Crystal record: Mo2WPt6Ni3 (Cmmm)

Mo2WPt6Ni3 was built from WPt2Cu (P4/mmm) by replacing 66.7% of the W by Mo in an ordered pattern, then replacing Cu by Ni.

Method
Our DFT code relaxed the cell in r2SCAN, with our DFT code's soft PAW datasets, plane waves to 500 eV, Gaussian smearing of 0.1 eV. A copy was also relaxed with the hybrid HSE06 (our DFT code) and the machine-learned potential MACE-MPA-0.

Computing times, on virtual CPUs of a shared AMD EPYC server
Method | k-points | One run
r2SCAN (our DFT code) | 8×8×4 | 93 s on 1 CPU
r2SCAN (VASP) | 8×8×4 | not given
OFR2 (VASP) | 8×8×4 | not given
r2SCAN+rVV10 (our DFT code) | 8×8×4 | 48 s on 2 CPUs
HSE06 (our DFT code) | 8×8×4 | 74 s on 12 CPUs
MACE-MPA-0 | n/a | under 1 s on 1 CPU
One run is the wall time to compute the 12-atom cell from scratch, at fixed geometry with those k-points, plus any analysis of its bands, orbitals and charges, which differs between methods.

The properties listed below are for a state with no moment on Ni. HSE06 tends to make a metal's bands too wide and its moments too large, so a GGA is often nearer to measurement. The density of states is a broadened average over interpolated bands, and can be 20% or more from the value at the Fermi level itself.

Structure
Orthorhombic, Cmmm (No. 65), with a = 3.851 Å, b = 11.552 Å, c = 7.597 Å
Ni 4j (0, 0.3336, 1/2), 2d (0, 0, 1/2)
Mo 4i (0, 0.3327, 0)
W 2a (0, 0, 0)
Pt 8n (0, 0.1665, 0.259), 4l (0, 1/2, 0.258)

Properties
Method | Formation energy (eV/atom) | Volume per atom (Å³) | Bulk modulus (GPa) | Density of states within 0.4 eV of E_F (states/eV per atom)
r2SCAN | −0.206 | 14.08 | n/a | 1.08
HSE06 | −0.171 | 13.95 | n/a | 0.77
MACE-MPA-0 | −0.217 | 14.52 | 236 | n/a

It has no band gap in r2SCAN, and the states at the Fermi level are mainly Ni d and Pt d. It has none in HSE06 either.

Stability
At 0 K, MACE-MPA-0 finds no imaginary vibration in a supercell of 48 atoms.